Crystal record: Ta2HfNbCo6Ga2 (P3m1)

Ta2HfNbCo6Ga2 was built from TaNbCo3Ga (P-6m2; itself made from Nb2Co3Ga by substitution) by replacing 50% of the Nb by Hf in an ordered pattern.

PBE: plane-wave DFT (GPAW), gave the structure
MACE-MPA-0: machine-learned potential, relaxed for itself
r2SCAN: meta-GGA DFT (VASP), at the PBE geometry
AM05: plane-wave DFT (VASP), relaxed for itself

Computing times, on virtual CPUs of a shared server
Method | k-points | One run
PBE (GPAW) | 7×7×4 | 2.3 min on 6 CPUs
AM05 (VASP) | 7×7×4 | not given
r2SCAN (VASP) | 7×7×4 | not given
MACE-MPA-0 | n/a | under 1 s on 1 CPU
One run is the wall time to compute the 12-atom cell from scratch, at fixed geometry with those k-points, plus any analysis of its bands, orbitals and charges, which differs between methods.

The density of states is a broadened average over interpolated bands, and can be 20% or more from the value at the Fermi level itself. The properties listed below are for a state with no moment on Co.

The crystal is trigonal (P3m1). Its primitive cell in extended XYZ format, in Å:
12
Lattice="0 4.2773 2.4695 0 -4.2773 2.4695 7.7077 0 0" pbc="T T T"
Co 0 -0.739 1.279
Co 0 -0.739 3.66
Co 0 -2.8 2.469
Co 3.861 0.735 3.666
Co 3.861 0.735 1.273
Co 3.861 2.807 2.469
Ga 1.926 0 0
Ga 5.792 0 0
Hf 1.388 1.426 2.469
Nb 6.152 1.426 2.469
Ta 2.474 -1.426 2.469
Ta 5.369 -1.426 2.469

At 0 K, MACE-MPA-0 finds no imaginary vibration in a supercell of 48 atoms.

Property | PBE | MACE-MPA-0 | r2SCAN | AM05
Formation energy (eV/atom) | −0.305 | −0.317 | n/a | −0.369
Volume per atom (Å³) | 13.57 | 13.46 | n/a | 12.93
Bulk modulus (GPa) | n/a | 177 | n/a | n/a
Density of states within 0.4 eV of E_F (states/eV per atom) | 1.24 | n/a | 1.14 | 1.17

It has no band gap in PBE.